NbTiSi2 (Amm2)

NbTiSi2 was built from ZrTiSi2 (Amm2) by replacing Zr by Nb.

Method
The DFT code relaxed the cell in r2SCAN, with the DFT code's soft PAW datasets, plane waves to 500 eV, Gaussian smearing of 0.1 eV. A copy was also relaxed with the hybrid HSE06.

Computing times, on virtual CPUs of a shared Intel Xeon server
Method | k-points | One run
r2SCAN | 9×10×10 | 85 s on 1 CPU
r2SCAN+SOC | 9×10×10 | 88 s on 6 CPUs
HSE06 | 7×8×8 | 1.9 min on 2 CPUs
One run is the wall time to compute the 4-atom cell from scratch, at fixed geometry with those k-points, plus any analysis of its bands, orbitals and charges, which differs between methods.

The plasma energy is the unscreened one, from the bands' slopes on the Fermi surface, which was sampled on a fine grid of its own, and not on the k-mesh. It is not the plasmon's energy, which is shifted by transitions between bands. Among metals that have been measured, Drude fits to optical data mostly come within 10% of such values for simple and noble metals. They are up to about 40% lower for transition metals and their compounds, and lower still for strongly correlated ones. The mean over directions is a root mean square. The resistivity is only the part that phonons cause in a perfect, ordered crystal, by the Boltzmann equation with harmonic phonons and no thermal expansion. In tests, half of 74 compounds measured 1.1 to 2 times r2SCAN's value, or 1.2 to 2.1 times PBEsol's, in part from their defects. A quarter measured more, carbides often several times as much, and a few about a third less than was computed. The mean over directions is the inverse of the mean conductivity, and is near a polycrystal's value. HSE06 tends to make a metal's bands too wide and its moments too large, so a GGA is often nearer to measurement.

Structure
The crystal is orthorhombic (Amm2). Its primitive cell in extended XYZ format, in Å:
4
Lattice="3.664 0 0 0 1.7449 4.6998 0 -1.7449 4.6998" pbc="T T T"
Si 0 0 2.568
Si 1.832 0 4.075
Ti 1.832 0 6.685
Nb 0 0 9.389

Stability
At 0 K, r2SCAN finds no imaginary vibration in a supercell of 256 atoms.

Properties
Property | r2SCAN | HSE06
Formation energy (eV/atom) | −0.716 | −0.753
Volume per atom (Å³) | 15.02 | 14.85
Resistivity from phonons at 300 K (mean over directions), in μΩ cm | 27.5 | n/a
Drude plasma energy (mean over directions), in eV | 4.30 | n/a

It has no band gap in r2SCAN, and the states at the Fermi level are mainly Ti d and Nb d. It has none in HSE06 either.